Y2MoWAs6 (Pm)

This crystal was derived from YWN3 (P21/m) by replacing N by As, then replacing 50% of the W by Mo in an ordered pattern.

Method
r2SCAN: meta-GGA DFT (VASP), gave the structure
PBE0: hybrid DFT (VASP), at the r2SCAN geometry
PBEsol: plane-wave DFT (VASP), relaxed for itself

Computing times, on virtual CPUs of a shared Intel Xeon server
Method | k-points | One run
r2SCAN (VASP) | 4×6×3 | not given
r2SCAN (GPAW) | 4×6×3 | 9.5 min on 8 CPUs
PBEsol (VASP) | 4×6×3 | not given
LAK (VASP) | 4×6×3 | not given
MS-B86bl (VASP) | 4×6×3 | not given
HSE06 (VASP) | 2×4×2 | not given
PBE0 (VASP) | 2×4×2 | not given
One run is the wall time to compute the 10-atom cell from scratch, at fixed geometry with those k-points, plus any analysis of its bands, orbitals and charges, which differs between methods.

Spin-orbit coupling is left out of the properties listed below, though the crystal holds W. PBE0 is a global hybrid on PBE. PBE0 typically makes a semiconductor's gap 0.5 eV too wide.

Structure
data_Y2MoWAs6
_symmetry_space_group_name_H-M 'Pm'
_symmetry_Int_Tables_number 6
_cell_length_a 7.37
_cell_length_b 4.257
_cell_length_c 10.111
_cell_angle_alpha 90
_cell_angle_beta 108.45
_cell_angle_gamma 90
loop_
_atom_site_label
_atom_site_fract_x
_atom_site_fract_y
_atom_site_fract_z
As1 0.0663 0.5 0.6616
As2 0.9342 0 0.339
As3 0.5838 0.5 0.6639
As4 0.4146 0 0.3341
As5 0.6233 0.5 0.066
As6 0.3781 0 0.9349
Y1 0.2254 0.5 0.4337
Y2 0.7735 0 0.5667
Mo1 0.3894 0.5 0.8102
W1 0.6114 0 0.1898

Y has 6 As at 2.88 to 2.97 Å; Mo has 5 As at 2.36 to 2.62 Å.

Properties
Property | Method and value
Band gap (eV) | r2SCAN gives 0.00, PBE0 gives 0.59, PBEsol gives 0.00
Formation energy (eV/atom) | r2SCAN gives −0.327, PBEsol gives −0.142
Volume per atom (Å³) | r2SCAN gives 30.09, PBEsol gives 29.29

It has no band gap in r2SCAN.

Stability
At 0 K, the machine-learned potential MACE-MPA-0 finds a vibration that is very soft or unstable.